Relaxed structures: GeSc2Se2Te2

Films of GeSc2Se2Te2 with (100) faces were cut to different thicknesses. Each has the bulk's composition, and bare surfaces. Indices refer to the conventional cell of the ordered crystal (Imm2). The in-plane lattice was held at the bulk's, and all atoms relaxed.

GeSc2Se2Te2 (Imm2), relaxed in LDA (GPAW):
{"group": "Imm2", "cell": {"a": 5.537, "b": 5.631, "c": 11.021}, "sites": [["Ge", "2a", 0, 0, 0.0126], ["Sc", "2a", 0, 0, 0.4881], ["Sc", "2b", 0, 0.5, 0.7419], ["Se", "2a", 0, 0, 0.2538], ["Se", "2b", 0, 0.5, 0.5027], ["Te", "2a", 0, 0, 0.7473], ["Te", "2b", 0, 0.5, 0.0035]]}

The (100) surface of GeSc2Se2Te2 (Imm2), 5.6 Å film, relaxed in LDA (GPAW):
14
Lattice="11.022 0 0 0 5.6312 0 0 0 15.7768" pbc="T T F"
Te 8.451 2.816 5.962
Te 5.611 0 6.085
Ge 5.192 2.816 6.416
Se 2.581 2.816 6.586
Sc 8.415 0 6.704
Se 0 0 6.891
Sc 0.06 2.816 6.957
Sc 5.571 0 8.82
Se 5.511 2.816 8.886
Sc 2.904 2.816 9.073
Se 8.092 0 9.19
Ge 10.703 0 9.361
Te 0.1 2.816 9.692
Te 2.94 0 9.815

The (100) surface of GeSc2Se2Te2 (Imm2), 8.3 Å film, relaxed in LDA (GPAW):
21
Lattice="11.022 0 0 0 5.6312 0 0 0 18.5536" pbc="T T F"
Te 8.376 2.816 5.978
Te 5.627 0 6.379
Se 11.004 0 6.521
Sc 0.094 2.816 6.546
Se 2.619 2.816 6.643
Sc 8.418 0 6.73
Ge 5.134 2.816 6.702
Ge 0.101 0 9.277
Te 2.859 0 9.277
Sc 5.623 0 9.277
Se 8.257 0 9.277
Sc 2.78 2.816 9.277
Se 5.474 2.816 9.277
Te 10.847 2.816 9.277
Sc 8.418 0 11.824
Se 2.619 2.816 11.911
Ge 5.134 2.816 11.852
Se 11.004 0 12.032
Sc 0.094 2.816 12.008
Te 5.627 0 12.175
Te 8.376 2.816 12.575
